Relaxed structures: Ba3LaAu4

In Ba3LaAu4, one Au atom in 16 (8-fold site) was replaced by Ga, Ag or Pt. All runs used one cell of 32 atoms, in which the atoms and the lattice relaxed.

Ba3LaAu4 (P4/mmm), relaxed in GAM (VASP):
{"group": "P4/mmm", "cell": {"a": 4.059, "c": 16.504}, "sites": [["Au", "2h", 0.5, 0.5, 0.1275], ["Au", "2h", 0.5, 0.5, 0.3935], ["Ba", "1a", 0, 0, 0], ["Ba", "2g", 0, 0, 0.2568], ["La", "1b", 0, 0, 0.5]]}

Ba3LaAu4 (P4/mmm), relaxed in HSE06 (our DFT code):
{"group": "P4/mmm", "cell": {"a": 3.948, "c": 15.891}, "sites": [["Au", "2h", 0.5, 0.5, 0.1268], ["Au", "2h", 0.5, 0.5, 0.3999], ["Ba", "1a", 0, 0, 0], ["Ba", "2g", 0, 0, 0.2555], ["La", "1b", 0, 0, 0.5]]}

Ga substituting for Au (8-fold site) in Ba3LaAu4 (P4/mmm), 1 in 16, relaxed in r2SCAN (our DFT code):
{"group": "I4mm", "cell": {"a": 7.854, "c": 31.737}, "sites": [["Au", "2a", 0, 0, 0.0501], ["Au", "2a", 0, 0, 0.1877], ["Au", "2a", 0, 0, 0.4506], ["Au", "2a", 0, 0, 0.5507], ["Au", "2a", 0, 0, 0.685], ["Au", "2a", 0, 0, 0.8136], ["Au", "2a", 0, 0, 0.9507], ["Au", "4b", 0, 0.5, 0.0505], ["Au", "4b", 0, 0.5, 0.1858], ["Au", "4b", 0, 0.5, 0.3133], ["Au", "4b", 0, 0.5, 0.4501], ["Ba", "8c", 0.2491, 0.2491, 0.122], ["Ba", "8c", 0.2492, 0.2492, 0.3778], ["Ba", "8c", 0.2494, 0.2494, 0.7498], ["Ga", "2a", 0, 0, 0.3128], ["La", "8c", 0.25, 0.25, 0.0001]]}

Ga substituting for Au (8-fold site) in Ba3LaAu4 (P4/mmm), 1 in 16, relaxed in PBEsol (our DFT code):
{"group": "I4mm", "cell": {"a": 7.718, "c": 31.206}, "sites": [["Au", "2a", 0, 0, 0.0503], ["Au", "2a", 0, 0, 0.1885], ["Au", "2a", 0, 0, 0.4496], ["Au", "2a", 0, 0, 0.5508], ["Au", "2a", 0, 0, 0.6851], ["Au", "2a", 0, 0, 0.8135], ["Au", "2a", 0, 0, 0.9503], ["Au", "4b", 0, 0.5, 0.0507], ["Au", "4b", 0, 0.5, 0.1859], ["Au", "4b", 0, 0.5, 0.3133], ["Au", "4b", 0, 0.5, 0.4499], ["Ba", "8c", 0.2485, 0.2485, 0.7496], ["Ba", "8c", 0.2489, 0.2489, 0.1224], ["Ba", "8c", 0.2498, 0.2498, 0.8777], ["Ga", "2a", 0, 0, 0.3128], ["La", "8c", 0.2498, 0.2498, 0.5001]]}

Ga substituting for Au (8-fold site) in Ba3LaAu4 (P4/mmm), 1 in 16, relaxed in GAM (VASP):
{"group": "I4mm", "cell": {"a": 8.111, "c": 33.094}, "sites": [["Au", "2a", 0, 0, 0.0528], ["Au", "2a", 0, 0, 0.1869], ["Au", "2a", 0, 0, 0.4459], ["Au", "2a", 0, 0, 0.5535], ["Au", "2a", 0, 0, 0.6848], ["Au", "2a", 0, 0, 0.8138], ["Au", "2a", 0, 0, 0.9482], ["Au", "4b", 0, 0.5, 0.0531], ["Au", "4b", 0, 0.5, 0.1858], ["Au", "4b", 0, 0.5, 0.3139], ["Au", "4b", 0, 0.5, 0.4472], ["Ba", "8c", 0.2492, 0.2492, 0.1214], ["Ba", "8c", 0.2494, 0.2494, 0.3785], ["Ba", "8c", 0.2499, 0.2499, 0.25], ["Ga", "2a", 0, 0, 0.3142], ["La", "8c", 0.2497, 0.2497, 0.5]]}

Ga substituting for Au (8-fold site) in Ba3LaAu4 (P4/mmm), 1 in 16, relaxed in HSE06 (our DFT code):
{"group": "I4mm", "cell": {"a": 7.89, "c": 31.98}, "sites": [["Au", "2a", 0, 0, 0.0496], ["Au", "2a", 0, 0, 0.1879], ["Au", "2a", 0, 0, 0.4513], ["Au", "2a", 0, 0, 0.5503], ["Au", "2a", 0, 0, 0.6848], ["Au", "2a", 0, 0, 0.8136], ["Au", "2a", 0, 0, 0.9513], ["Au", "4b", 0, 0.5, 0.0498], ["Au", "4b", 0, 0.5, 0.1857], ["Au", "4b", 0, 0.5, 0.3135], ["Au", "4b", 0, 0.5, 0.4507], ["Ba", "8c", 0.2489, 0.2489, 0.3779], ["Ba", "8c", 0.249, 0.249, 0.122], ["Ba", "8c", 0.2498, 0.2498, 0.7498], ["Ga", "2a", 0, 0, 0.313], ["La", "8c", 0.2498, 0.2498, 0.0001]]}

Ag substituting for Au (8-fold site) in Ba3LaAu4 (P4/mmm), 1 in 16, relaxed in r2SCAN (our DFT code):
{"group": "I4mm", "cell": {"a": 7.86, "c": 31.629}, "sites": [["Ag", "2a", 0, 0, 0.3131], ["Au", "2a", 0, 0, 0.0504], ["Au", "2a", 0, 0, 0.1877], ["Au", "2a", 0, 0, 0.4491], ["Au", "2a", 0, 0, 0.5504], ["Au", "2a", 0, 0, 0.6859], ["Au", "2a", 0, 0, 0.8134], ["Au", "2a", 0, 0, 0.95], ["Au", "4b", 0, 0.5, 0.0505], ["Au", "4b", 0, 0.5, 0.1863], ["Au", "4b", 0, 0.5, 0.3133], ["Au", "4b", 0, 0.5, 0.4498], ["Ba", "8c", 0.2477, 0.2477, 0.7494], ["Ba", "8c", 0.2479, 0.2479, 0.8783], ["Ba", "8c", 0.2496, 0.2496, 0.1222], ["La", "8c", 0.2496, 0.2496, 0.5001]]}

Ag substituting for Au (8-fold site) in Ba3LaAu4 (P4/mmm), 1 in 16, relaxed in PBEsol (our DFT code):
{"group": "I4mm", "cell": {"a": 7.728, "c": 31.096}, "sites": [["Ag", "2a", 0, 0, 0.3128], ["Au", "2a", 0, 0, 0.0507], ["Au", "2a", 0, 0, 0.1879], ["Au", "2a", 0, 0, 0.4489], ["Au", "2a", 0, 0, 0.5508], ["Au", "2a", 0, 0, 0.686], ["Au", "2a", 0, 0, 0.8133], ["Au", "2a", 0, 0, 0.9497], ["Au", "4b", 0, 0.5, 0.0508], ["Au", "4b", 0, 0.5, 0.1865], ["Au", "4b", 0, 0.5, 0.3131], ["Au", "4b", 0, 0.5, 0.4495], ["Ba", "8c", 0.2477, 0.2477, 0.7494], ["Ba", "8c", 0.2478, 0.2478, 0.878], ["Ba", "8c", 0.2495, 0.2495, 0.1225], ["La", "8c", 0.2496, 0.2496, 0.5001]]}

Ag substituting for Au (8-fold site) in Ba3LaAu4 (P4/mmm), 1 in 16, relaxed in GAM (VASP):
{"group": "I4mm", "cell": {"a": 8.123, "c": 33.088}, "sites": [["Ag", "2a", 0, 0, 0.3136], ["Au", "2a", 0, 0, 0.0531], ["Au", "2a", 0, 0, 0.187], ["Au", "2a", 0, 0, 0.4463], ["Au", "2a", 0, 0, 0.5534], ["Au", "2a", 0, 0, 0.6852], ["Au", "2a", 0, 0, 0.8137], ["Au", "2a", 0, 0, 0.9476], ["Au", "4b", 0, 0.5, 0.0532], ["Au", "4b", 0, 0.5, 0.1858], ["Au", "4b", 0, 0.5, 0.3137], ["Au", "4b", 0, 0.5, 0.4471], ["Ba", "8c", 0.2479, 0.2479, 0.7493], ["Ba", "8c", 0.2481, 0.2481, 0.8791], ["Ba", "8c", 0.2496, 0.2496, 0.1215], ["La", "8c", 0.2496, 0.2496, 0.5002]]}

Ag substituting for Au (8-fold site) in Ba3LaAu4 (P4/mmm), 1 in 16, relaxed in HSE06 (our DFT code):
{"group": "I4mm", "cell": {"a": 7.903, "c": 31.845}, "sites": [["Ag", "2a", 0, 0, 0.3132], ["Au", "2a", 0, 0, 0.0499], ["Au", "2a", 0, 0, 0.1875], ["Au", "2a", 0, 0, 0.4497], ["Au", "2a", 0, 0, 0.55], ["Au", "2a", 0, 0, 0.6857], ["Au", "2a", 0, 0, 0.8135], ["Au", "2a", 0, 0, 0.9504], ["Au", "4b", 0, 0.5, 0.05], ["Au", "4b", 0, 0.5, 0.1862], ["Au", "4b", 0, 0.5, 0.3134], ["Au", "4b", 0, 0.5, 0.4503], ["Ba", "8c", 0.2474, 0.2474, 0.7493], ["Ba", "8c", 0.2476, 0.2476, 0.8785], ["Ba", "8c", 0.2496, 0.2496, 0.1221], ["La", "8c", 0.2496, 0.2496, 0.5002]]}

Pt substituting for Au (8-fold site) in Ba3LaAu4 (P4/mmm), 1 in 16, relaxed in r2SCAN (our DFT code):
{"group": "I4mm", "cell": {"a": 7.842, "c": 31.464}, "sites": [["Au", "2a", 0, 0, 0.0507], ["Au", "2a", 0, 0, 0.1856], ["Au", "2a", 0, 0, 0.4505], ["Au", "2a", 0, 0, 0.5506], ["Au", "2a", 0, 0, 0.6879], ["Au", "2a", 0, 0, 0.8134], ["Au", "2a", 0, 0, 0.9489], ["Au", "4b", 0, 0.5, 0.0505], ["Au", "4b", 0, 0.5, 0.1874], ["Au", "4b", 0, 0.5, 0.3133], ["Au", "4b", 0, 0.5, 0.4489], ["Ba", "8c", 0.2452, 0.2452, 0.3762], ["Ba", "8c", 0.2456, 0.2456, 0.2513], ["Ba", "8c", 0.2493, 0.2493, 0.6228], ["La", "8c", 0.2495, 0.2495, 0.9996], ["Pt", "2a", 0, 0, 0.3125]]}

Pt substituting for Au (8-fold site) in Ba3LaAu4 (P4/mmm), 1 in 16, relaxed in PBEsol (our DFT code):
{"group": "I4mm", "cell": {"a": 7.711, "c": 30.926}, "sites": [["Au", "2a", 0, 0, 0.051], ["Au", "2a", 0, 0, 0.1859], ["Au", "2a", 0, 0, 0.4501], ["Au", "2a", 0, 0, 0.5508], ["Au", "2a", 0, 0, 0.6882], ["Au", "2a", 0, 0, 0.8132], ["Au", "2a", 0, 0, 0.9486], ["Au", "4b", 0, 0.5, 0.0507], ["Au", "4b", 0, 0.5, 0.1876], ["Au", "4b", 0, 0.5, 0.3131], ["Au", "4b", 0, 0.5, 0.4487], ["Ba", "8c", 0.2452, 0.2452, 0.3759], ["Ba", "8c", 0.2457, 0.2457, 0.2513], ["Ba", "8c", 0.2492, 0.2492, 0.6232], ["La", "8c", 0.2494, 0.2494, 0.9996], ["Pt", "2a", 0, 0, 0.3124]]}

Pt substituting for Au (8-fold site) in Ba3LaAu4 (P4/mmm), 1 in 16, relaxed in GAM (VASP):
{"group": "I4mm", "cell": {"a": 8.102, "c": 32.808}, "sites": [["Au", "2a", 0, 0, 0.0534], ["Au", "2a", 0, 0, 0.1857], ["Au", "2a", 0, 0, 0.4473], ["Au", "2a", 0, 0, 0.553], ["Au", "2a", 0, 0, 0.6877], ["Au", "2a", 0, 0, 0.814], ["Au", "2a", 0, 0, 0.9454], ["Au", "4b", 0, 0.5, 0.0532], ["Au", "4b", 0, 0.5, 0.1871], ["Au", "4b", 0, 0.5, 0.3139], ["Au", "4b", 0, 0.5, 0.446], ["Ba", "8c", 0.2455, 0.2455, 0.3769], ["Ba", "8c", 0.2457, 0.2457, 0.2516], ["Ba", "8c", 0.2495, 0.2495, 0.622], ["La", "8c", 0.2494, 0.2494, 0.9996], ["Pt", "2a", 0, 0, 0.3129]]}

Pt substituting for Au (8-fold site) in Ba3LaAu4 (P4/mmm), 1 in 16, relaxed in HSE06 (our DFT code):
{"group": "I4mm", "cell": {"a": 7.88, "c": 31.643}, "sites": [["Au", "2a", 0, 0, 0.0501], ["Au", "2a", 0, 0, 0.1857], ["Au", "2a", 0, 0, 0.4508], ["Au", "2a", 0, 0, 0.5501], ["Au", "2a", 0, 0, 0.6879], ["Au", "2a", 0, 0, 0.8135], ["Au", "2a", 0, 0, 0.9494], ["Au", "4b", 0, 0.5, 0.05], ["Au", "4b", 0, 0.5, 0.1874], ["Au", "4b", 0, 0.5, 0.3133], ["Au", "4b", 0, 0.5, 0.4494], ["Ba", "8c", 0.245, 0.245, 0.3762], ["Ba", "8c", 0.2454, 0.2454, 0.2514], ["Ba", "8c", 0.2493, 0.2493, 0.6228], ["La", "8c", 0.2495, 0.2495, 0.9996], ["Pt", "2a", 0, 0, 0.3124]]}
